Crystal record: TiTa3C3Si (R3m)

TiTa3C3Si was modelled from ZrTa3C3Si (R3m; itself made from TaC by substitution) by replacing Zr by Ti.

Our DFT code relaxed the cell in r2SCAN, with our DFT code's soft PAW datasets, plane waves to 500 eV, Gaussian smearing of 0.1 eV. That geometry also served for the hybrid HSE06 (our DFT code). A copy was also relaxed with the machine-learned potential MACE-MPA-0.

Computing times, on virtual CPUs of a shared AMD EPYC server
Method | k-points | One run
r2SCAN (our DFT code) | 14×14×14 | 3.1 min on 1 CPU
r2SCAN (VASP) | 14×14×14 | not given
r2SCAN (our DFT code, second run) | 14×14×14 | 1.7 min on 1 CPU
HSE06 (our DFT code) | 11×11×11 | 59 s on 16 CPUs
MACE-MPA-0 | n/a | under 1 s on 1 CPU
One run is the wall time to compute the 8-atom cell from scratch, at fixed geometry with those k-points, plus any analysis of its bands, orbitals and charges, which differs between methods.

A machine-learned potential finds that this structure, once disturbed, distorts and gains at least 76 meV per atom. The formation energy's elemental references include diamond-cubic C. HSE06 tends to make a metal's bands too wide and its moments too large, so a GGA is often nearer to measurement. The density of states is a broadened average over interpolated bands, and can be 20% or more from the value at the Fermi level itself.

Property | r2SCAN | HSE06 | MACE-MPA-0
Formation energy (eV/atom) | −0.683 | n/a | −0.618
Volume per atom (Å³) | 12.29 | n/a | 12.33
Bulk modulus (GPa) | n/a | n/a | 208
Density of states at E_F (states/eV per atom) | 0.44 | 0.37 | n/a

It has no band gap in r2SCAN, and the states at the Fermi level are mainly Ta d. It has none in HSE06 either.

At 0 K, MACE-MPA-0 finds it unstable, with imaginary vibration in a supercell of 32 atoms (down to 190i cm⁻¹).

The crystal is trigonal (R3m). Its primitive cell in POSCAR format:
TiTa3C3Si
1.0
-3.0952 0 0
1.5476 -2.6805 0
1.5476 0.8935 11.8508
C Si Ti Ta
3 1 1 3
Direct
0.2282 0.6141 0.8424
0.7483 0.8742 0.6225
0.2724 0.1362 0.4086
0.7518 0.3759 0.1277
0.0104 0.5052 0.5156
0.963 0.9815 0.9444
0.4877 0.2439 0.7316
0.5381 0.769 0.3071